Relaxed structures: Rb3NaW2O8

In Rb3NaW2O8, one O atom in 24 (2-fold site) was replaced by S, Cl or Se. All runs used one cell of 42 atoms, in which the atoms and the lattice relaxed.

Rb3NaW2O8 (P-3m1), relaxed in r2SCAN:
{"group": "P-3m1", "cell": {"a": 6.148, "c": 7.903}, "sites": [["Na", "1b", 0, 0, 0.5], ["O", "2d", "1/3", "2/3", 0.9982], ["O", "6i", 0.1771, 0.3542, 0.304], ["Rb", "1a", 0, 0, 0], ["Rb", "2d", "1/3", "2/3", 0.658], ["W", "2d", "1/3", "2/3", 0.2222]]}

Rb3NaW2O8 (P-3m1), relaxed in PBEsol:
{"group": "P-3m1", "cell": {"a": 6.144, "c": 7.878}, "sites": [["Na", "1b", 0, 0, 0.5], ["O", "2d", "1/3", "2/3", 0.0035], ["O", "6i", 0.1766, 0.3532, 0.6966], ["Rb", "1a", 0, 0, 0], ["Rb", "2d", "1/3", "2/3", 0.341], ["W", "2d", "1/3", "2/3", 0.7785]]}

Rb3NaW2O8 (P-3m1), relaxed in r2SCAN+rVV10:
{"group": "P-3m1", "cell": {"a": 6.072, "c": 7.842}, "sites": [["Na", "1b", 0, 0, 0.5], ["O", "2d", "1/3", "2/3", 0.0065], ["O", "6i", 0.1756, 0.3511, 0.6972], ["Rb", "1a", 0, 0, 0], ["Rb", "2d", "1/3", "2/3", 0.3466], ["W", "2d", "1/3", "2/3", 0.7807]]}

S substituting for O (2-fold site) in Rb3NaW2O8 (P-3m1), 1 in 24, relaxed in r2SCAN:
{"group": "R3", "cell": {"a": 10.662, "c": 24.215}, "sites": [["Na", "9b", 0.0021, 0.6674, 0.8359], ["O", "3a", 0, 0, 0.0028], ["O", "3a", 0, 0, 0.3296], ["O", "9b", 0.0012, 0.845, 0.4301], ["O", "9b", 0.0012, 0.4904, 0.2333], ["O", "9b", 0.0106, 0.3383, 0.9982], ["O", "9b", 0.1542, 0.3344, 0.8969], ["O", "9b", 0.1561, 0.1548, 0.7785], ["O", "9b", 0.1569, 0.1557, 0.1023], ["O", "9b", 0.1582, 0.3345, 0.231], ["Rb", "3a", 0, 0, 0.2185], ["Rb", "3a", 0, 0, 0.5389], ["Rb", "3a", 0, 0, 0.8924], ["Rb", "9b", 0.0007, 0.6627, 0.6653], ["Rb", "9b", 0.0033, 0.3341, 0.1118], ["S", "3a", 0, 0, 0.6619], ["W", "3a", 0, 0, 0.0758], ["W", "3a", 0, 0, 0.4026], ["W", "3a", 0, 0, 0.7528], ["W", "9b", 0, 0.3353, 0.9251]]}

S substituting for O (2-fold site) in Rb3NaW2O8 (P-3m1), 1 in 24, relaxed in PBEsol:
{"group": "R3", "cell": {"a": 10.648, "c": 24.133}, "sites": [["Na", "9b", 0.0023, 0.6677, 0.5025], ["O", "3a", 0, 0, 0.6688], ["O", "3a", 0, 0, 0.9959], ["O", "9b", 0.0007, 0.4912, 0.9003], ["O", "9b", 0.0012, 0.8444, 0.0968], ["O", "9b", 0.0085, 0.3398, 0.6656], ["O", "9b", 0.1547, 0.3344, 0.5645], ["O", "9b", 0.1567, 0.1553, 0.4447], ["O", "9b", 0.1577, 0.1561, 0.7688], ["O", "9b", 0.1587, 0.335, 0.8973], ["Rb", "3a", 0, 0, 0.2056], ["Rb", "3a", 0, 0, 0.5592], ["Rb", "3a", 0, 0, 0.8856], ["Rb", "9b", 0.0023, 0.6683, 0.665], ["Rb", "9b", 0.0037, 0.3339, 0.778], ["S", "3a", 0, 0, 0.3277], ["W", "3a", 0, 0, 0.0692], ["W", "3a", 0, 0, 0.419], ["W", "3a", 0, 0, 0.7422], ["W", "9b", 0.0026, 0.334, 0.9255]]}

S substituting for O (2-fold site) in Rb3NaW2O8 (P-3m1), 1 in 24, relaxed in r2SCAN+rVV10:
{"group": "R3", "cell": {"a": 10.528, "c": 24.005}, "sites": [["Na", "9b", 0.0004, 0.6684, 0.1689], ["O", "3a", 0, 0, 0.0013], ["O", "3a", 0, 0, 0.3282], ["O", "9b", 0.0011, 0.8433, 0.4299], ["O", "9b", 0.0012, 0.4919, 0.2333], ["O", "9b", 0.0104, 0.3368, 0.9999], ["O", "9b", 0.1557, 0.3344, 0.8973], ["O", "9b", 0.1577, 0.1568, 0.7775], ["O", "9b", 0.1585, 0.1574, 0.102], ["O", "9b", 0.1597, 0.3342, 0.2317], ["Rb", "3a", 0, 0, 0.2171], ["Rb", "3a", 0, 0, 0.5375], ["Rb", "3a", 0, 0, 0.8907], ["Rb", "9b", 0.0021, 0.6632, 0.6656], ["Rb", "9b", 0.0031, 0.3341, 0.1135], ["S", "3a", 0, 0, 0.66], ["W", "3a", 0, 0, 0.075], ["W", "3a", 0, 0, 0.4018], ["W", "3a", 0, 0, 0.7515], ["W", "9b", 0.0018, 0.3334, 0.2595]]}

Cl substituting for O (2-fold site) in Rb3NaW2O8 (P-3m1), 1 in 24, spin-polarized, relaxed in r2SCAN:
42
Lattice="2.9826 -5.2803 -7.916 -6.3518 0.1036 -8.1342 2.9422 5.4176 -8.0232" pbc="T T T"
Na -0.405 0.227 -20.117
O -2.139 -0.592 -18.684
O -0.387 2.132 -18.573
O 1.27 -0.767 -18.375
Cl -2.503 -2.076 -16.005
Rb -0.245 0.353 -16.016
O -3.36 1.821 -16.047
O -0.215 3.55 -16.047
Rb 5.727 0.056 -15.921
W -3.382 1.91 -14.276
W -0.175 -3.478 -14.198
W 2.871 1.988 -14.212
O -0.2 -1.758 -13.703
O -3.406 3.606 -13.717
O -1.667 -4.282 -13.618
O -1.945 1.111 -13.575
O 1.386 1.171 -13.649
O 4.274 1.134 -13.508
Rb 2.832 -1.611 -13.357
Rb -0.294 3.713 -13.344
Rb -3.361 -1.609 -13.138
Na -0.264 0.152 -12.109
Rb -0.244 -3.472 -10.705
O 1.364 -0.809 -10.688
Rb 2.881 1.95 -10.677
Rb -3.394 1.925 -10.649
O 1.179 4.49 -10.594
O 2.705 -3.326 -10.467
O -1.885 -0.818 -10.463
O -0.26 2.006 -10.512
O -4.768 -0.806 -10.294
W 2.788 -1.61 -10.002
W -0.239 3.674 -9.885
W -3.291 -1.676 -9.779
O -0.096 3.696 -8.12
O 0.035 -3.419 -7.959
Rb -0.252 0.147 -8.042
O -2.815 1.54 -8.004
O -0.068 -1.769 -5.538
O 1.525 0.988 -5.489
O -1.81 1.045 -5.397
Na -0.154 0.093 -4.01

Cl substituting for O (2-fold site) in Rb3NaW2O8 (P-3m1), 1 in 24, spin-polarized, relaxed in PBEsol:
42
Lattice="2.9922 -5.2804 -7.8917 -6.3369 0.0985 -8.0925 2.9564 5.4156 -7.9953" pbc="T T T"
Na -0.373 0.217 -20.059
O -2.162 -0.658 -18.712
O -0.397 2.1 -18.526
O 1.278 -0.789 -18.34
Cl -2.369 -2.021 -15.972
O 2.877 -1.538 -15.974
O -0.162 3.492 -15.993
Rb 5.717 0.112 -15.895
Rb -0.117 0.372 -15.902
W -3.352 1.914 -14.213
W 2.901 2.012 -14.155
W -0.123 -3.449 -14.144
O -3.342 3.642 -13.75
O -0.122 -1.712 -13.702
O -1.872 1.145 -13.562
O -1.626 -4.222 -13.542
O 1.434 1.217 -13.509
O 4.331 1.172 -13.485
Rb 2.882 -1.587 -13.313
Rb -0.282 3.738 -13.323
Rb -3.32 -1.622 -13.128
Na -0.244 0.153 -12.052
Rb -0.238 -3.492 -10.656
O 1.32 -0.878 -10.585
Rb -3.375 1.886 -10.577
Rb 2.877 1.914 -10.607
O 1.185 4.449 -10.576
O -1.911 -0.835 -10.462
O -0.267 1.968 -10.421
O 2.674 -3.389 -10.324
O -4.796 -0.837 -10.209
W 2.786 -1.652 -9.953
W -0.242 3.66 -9.849
W -3.299 -1.709 -9.75
Rb -0.246 0.136 -8.04
O -2.775 1.501 -7.967
O -0.022 -3.464 -7.933
O 2.886 1.628 -7.885
O -0.017 -1.716 -5.576
O 1.581 1.038 -5.335
O -1.775 1.083 -5.343
Na -0.136 0.085 -3.97

Cl substituting for O (2-fold site) in Rb3NaW2O8 (P-3m1), 1 in 24, spin-polarized, relaxed in r2SCAN+rVV10:
42
Lattice="2.9559 -5.2172 -7.8455 -6.2628 0.1014 -8.0491 2.9135 5.3465 -7.9484" pbc="T T T"
Na -0.365 0.217 -19.911
O -2.071 -0.578 -18.468
O -0.364 2.091 -18.375
O 1.253 -0.753 -18.212
Rb -0.22 0.335 -15.875
O -3.308 1.806 -15.933
O -0.228 3.524 -15.855
Cl -2.458 -2.065 -15.801
O 2.845 -1.565 -15.85
Rb 5.688 0.036 -15.774
W -3.321 1.879 -14.159
W -0.15 -3.444 -14.092
W 2.854 1.951 -14.099
O -0.168 -1.731 -13.573
O -3.345 3.565 -13.577
O -1.633 -4.252 -13.496
O -1.888 1.075 -13.462
O 1.375 1.137 -13.521
O 4.256 1.1 -13.394
Rb 2.82 -1.606 -13.193
Rb -0.27 3.661 -13.178
Rb -3.311 -1.59 -12.975
Na -0.248 0.144 -12
Rb -0.238 -3.42 -10.644
O 1.347 -0.785 -10.575
Rb -3.352 1.914 -10.59
Rb 2.844 1.925 -10.62
O 1.186 4.444 -10.469
O 2.686 -3.298 -10.356
O -0.246 1.966 -10.405
O -1.833 -0.799 -10.345
O -4.714 -0.776 -10.219
W 2.761 -1.587 -9.874
W -0.236 3.629 -9.77
W -3.247 -1.643 -9.665
Rb -0.216 0.14 -7.958
O -2.768 1.518 -7.971
O 0.037 -3.379 -7.921
O -0.055 -1.739 -5.491
O 1.502 0.957 -5.455
O -1.756 1.013 -5.371
Na -0.128 0.079 -3.953

Se substituting for O (2-fold site) in Rb3NaW2O8 (P-3m1), 1 in 24, relaxed in r2SCAN:
{"group": "R3", "cell": {"a": 10.679, "c": 24.381}, "sites": [["Na", "9b", 0.0029, 0.6675, 0.5033], ["O", "3a", 0, 0, 0.6706], ["O", "3a", 0, 0, 0.9957], ["O", "9b", 0.001, 0.8452, 0.0956], ["O", "9b", 0.0012, 0.4905, 0.9004], ["O", "9b", 0.0147, 0.3395, 0.6638], ["O", "9b", 0.1533, 0.3349, 0.5626], ["O", "9b", 0.1564, 0.1537, 0.4484], ["O", "9b", 0.1567, 0.1557, 0.7694], ["O", "9b", 0.1587, 0.335, 0.8974], ["Rb", "3a", 0, 0, 0.2031], ["Rb", "3a", 0, 0, 0.5609], ["Rb", "3a", 0, 0, 0.8851], ["Rb", "9b", 0.0007, 0.6575, 0.3311], ["Rb", "9b", 0.0035, 0.3343, 0.7774], ["Se", "3a", 0, 0, 0.3278], ["W", "3a", 0, 0, 0.0682], ["W", "3a", 0, 0, 0.4232], ["W", "3a", 0, 0, 0.7432], ["W", "9b", 0.0001, 0.3357, 0.5913]]}

Se substituting for O (2-fold site) in Rb3NaW2O8 (P-3m1), 1 in 24, relaxed in PBEsol:
{"group": "R3", "cell": {"a": 10.661, "c": 24.299}, "sites": [["Na", "9b", 0.003, 0.6678, 0.5032], ["O", "3a", 0, 0, 0.6699], ["O", "3a", 0, 0, 0.9952], ["O", "9b", 0.0005, 0.4914, 0.9011], ["O", "9b", 0.0009, 0.8445, 0.0956], ["O", "9b", 0.0132, 0.3417, 0.6647], ["O", "9b", 0.1538, 0.3349, 0.5636], ["O", "9b", 0.1573, 0.1541, 0.4478], ["O", "9b", 0.1574, 0.1561, 0.7691], ["O", "9b", 0.1594, 0.3359, 0.897], ["Rb", "3a", 0, 0, 0.203], ["Rb", "3a", 0, 0, 0.5609], ["Rb", "3a", 0, 0, 0.8855], ["Rb", "9b", 0.0039, 0.3341, 0.777], ["Rb", "9b", 0.0085, 0.6738, 0.664], ["Se", "3a", 0, 0, 0.3269], ["W", "3a", 0, 0, 0.0681], ["W", "3a", 0, 0, 0.4226], ["W", "3a", 0, 0, 0.7428], ["W", "9b", 0.0031, 0.334, 0.9251]]}

Se substituting for O (2-fold site) in Rb3NaW2O8 (P-3m1), 1 in 24, relaxed in r2SCAN+rVV10:
{"group": "R3", "cell": {"a": 10.546, "c": 24.165}, "sites": [["Na", "9b", 0.0006, 0.6692, 0.1695], ["O", "3a", 0, 0, 0.0024], ["O", "3a", 0, 0, 0.3277], ["O", "9b", 0.0011, 0.8436, 0.4288], ["O", "9b", 0.0012, 0.4918, 0.2335], ["O", "9b", 0.0141, 0.3375, 0.9989], ["O", "9b", 0.1549, 0.3349, 0.8965], ["O", "9b", 0.1579, 0.1561, 0.7806], ["O", "9b", 0.1583, 0.1573, 0.1023], ["O", "9b", 0.1601, 0.3345, 0.2315], ["Rb", "3a", 0, 0, 0.2171], ["Rb", "3a", 0, 0, 0.535], ["Rb", "3a", 0, 0, 0.8926], ["Rb", "9b", 0.0028, 0.6587, 0.6648], ["Rb", "9b", 0.0033, 0.3344, 0.1126], ["Se", "3a", 0, 0, 0.6591], ["W", "3a", 0, 0, 0.0756], ["W", "3a", 0, 0, 0.4008], ["W", "3a", 0, 0, 0.7551], ["W", "9b", 0.0022, 0.3334, 0.259]]}
